Relaxed structures: SnSiO4

Films of SnSiO4 with (110) faces were cut to different thicknesses. Each has the bulk's composition, and bare surfaces. The in-plane lattice was held at the bulk's, and all atoms relaxed.

The (110) surface of SnSiO4 (I41/amd), 11.6 Å film, relaxed in PBE (Quantum ESPRESSO):
30
Lattice="5.5604 0.0018 0 -2.1898 5.111 0 0 0 24.0077" pbc="T T F"
O 1.226 0.781 6.368
O 2.145 4.332 6.368
Si 0 0 7.234
Sn 1.685 2.556 7.413
O -0.26 1.389 8.158
O 3.631 3.723 8.158
O 2.63 1.404 8.839
O 0.74 3.709 8.839
Si 2.78 0.001 9.689
Sn -1.095 2.556 9.679
O 4.097 0.466 10.552
O -0.726 4.646 10.552
O 0.364 2.094 11.137
O 3.007 3.018 11.137
Sn 0 0 12.004
Si 1.685 2.556 12.004
O 1.781 1.16 12.871
O 1.589 3.953 12.871
O 4.557 1.164 13.455
O -1.186 3.949 13.455
Sn 2.78 0.001 14.329
Si -1.095 2.556 14.319
O 3.117 2.142 15.168
O 0.254 2.971 15.168
O 1.38 0.309 15.85
O 1.991 4.804 15.85
Sn 1.685 2.556 16.595
Si 0 0 16.774
O 0.234 1.434 17.64
O 3.136 3.679 17.64
